Relaxed structures: Mg4PtCu

In Mg4PtCu, every Pt atom was replaced by Ni or Pd. Each began in the structure of Mg4PtCu, and the atoms and the lattice relaxed within its symmetry.

Mg4PtCu (I422), relaxed in BEEF-vdW (VASP):
{"group": "I422", "cell": {"a": 6.469, "c": 5.4}, "sites": [["Cu", "2b", 0, 0, 0.5], ["Mg", "8j", 0.1696, 0.3304, 0.25], ["Pt", "2a", 0, 0, 0]]}

Mg4PtCu (I422), relaxed in LDA (VASP):
{"group": "I422", "cell": {"a": 6.338, "c": 5.223}, "sites": [["Cu", "2b", 0, 0, 0.5], ["Mg", "8j", 0.1712, 0.3288, 0.25], ["Pt", "2a", 0, 0, 0]]}

Mg4PtCu (I422), relaxed in r2SCAN+D3(BJ)-ATM+SOC (our DFT code):
{"group": "I422", "cell": {"a": 6.372, "c": 5.275}, "sites": [["Cu", "2b", 0, 0, 0.5], ["Mg", "8j", 0.1709, 0.3291, 0.25], ["Pt", "2a", 0, 0, 0]]}

Mg4PtCu (I422), relaxed in HSE06 (our DFT code):
{"group": "I422", "cell": {"a": 6.408, "c": 5.39}, "sites": [["Cu", "2b", 0, 0, 0.5], ["Mg", "8j", 0.1732, 0.3268, 0.25], ["Pt", "2a", 0, 0, 0]]}

Mg4PtCu (I422), relaxed in BLYP (SIESTA):
{"group": "I422", "cell": {"a": 6.437, "c": 5.46}, "sites": [["Cu", "2b", 0, 0, 0.5], ["Mg", "8j", 0.1744, 0.3256, 0.25], ["Pt", "2a", 0, 0, 0]]}

Mg4NiCu (I422), relaxed in PBEsol (our DFT code):
{"group": "I422", "cell": {"a": 6.315, "c": 5.156}, "sites": [["Cu", "2b", 0, 0, 0.5], ["Mg", "8j", 0.1711, 0.3289, 0.25], ["Ni", "2a", 0, 0, 0]]}

Mg4NiCu (I422), relaxed in BEEF-vdW (VASP):
{"group": "I422", "cell": {"a": 6.381, "c": 5.282}, "sites": [["Cu", "2b", 0, 0, 0.5], ["Mg", "8j", 0.1699, 0.3301, 0.25], ["Ni", "2a", 0, 0, 0]]}

Mg4NiCu (I422), relaxed in LDA (VASP):
{"group": "I422", "cell": {"a": 6.229, "c": 5.102}, "sites": [["Cu", "2b", 0, 0, 0.5], ["Mg", "8j", 0.1715, 0.3285, 0.25], ["Ni", "2a", 0, 0, 0]]}

Mg4NiCu (I422), relaxed in HSE06 (our DFT code):
{"group": "I422", "cell": {"a": 6.311, "c": 5.293}, "sites": [["Cu", "2b", 0, 0, 0.5], ["Mg", "8j", 0.1728, 0.3272, 0.25], ["Ni", "2a", 0, 0, 0]]}

Mg4PdCu (I422), relaxed in PBEsol (our DFT code):
{"group": "I422", "cell": {"a": 6.378, "c": 5.351}, "sites": [["Cu", "2b", 0, 0, 0.5], ["Mg", "8j", 0.1716, 0.3284, 0.25], ["Pd", "2a", 0, 0, 0]]}

Mg4PdCu (I422), relaxed in BEEF-vdW (VASP):
{"group": "I422", "cell": {"a": 6.46, "c": 5.465}, "sites": [["Cu", "2b", 0, 0, 0.5], ["Mg", "8j", 0.1697, 0.3303, 0.25], ["Pd", "2a", 0, 0, 0]]}

Mg4PdCu (I422), relaxed in LDA (VASP):
{"group": "I422", "cell": {"a": 6.299, "c": 5.296}, "sites": [["Cu", "2b", 0, 0, 0.5], ["Mg", "8j", 0.172, 0.328, 0.25], ["Pd", "2a", 0, 0, 0]]}

Mg4PdCu (I422), relaxed in r2SCAN+D3(BJ)-ATM+SOC (our DFT code):
{"group": "I422", "cell": {"a": 6.346, "c": 5.358}, "sites": [["Cu", "2b", 0, 0, 0.5], ["Mg", "8j", 0.1709, 0.3291, 0.25], ["Pd", "2a", 0, 0, 0]]}

Mg4PdCu (I422), relaxed in HSE06 (our DFT code):
{"group": "I422", "cell": {"a": 6.417, "c": 5.425}, "sites": [["Cu", "2b", 0, 0, 0.5], ["Mg", "8j", 0.1722, 0.3278, 0.25], ["Pd", "2a", 0, 0, 0]]}

Mg4PdCu (I422), relaxed in BLYP (SIESTA):
{"group": "I422", "cell": {"a": 6.428, "c": 5.532}, "sites": [["Cu", "2b", 0, 0, 0.5], ["Mg", "8j", 0.175, 0.325, 0.25], ["Pd", "2a", 0, 0, 0]]}
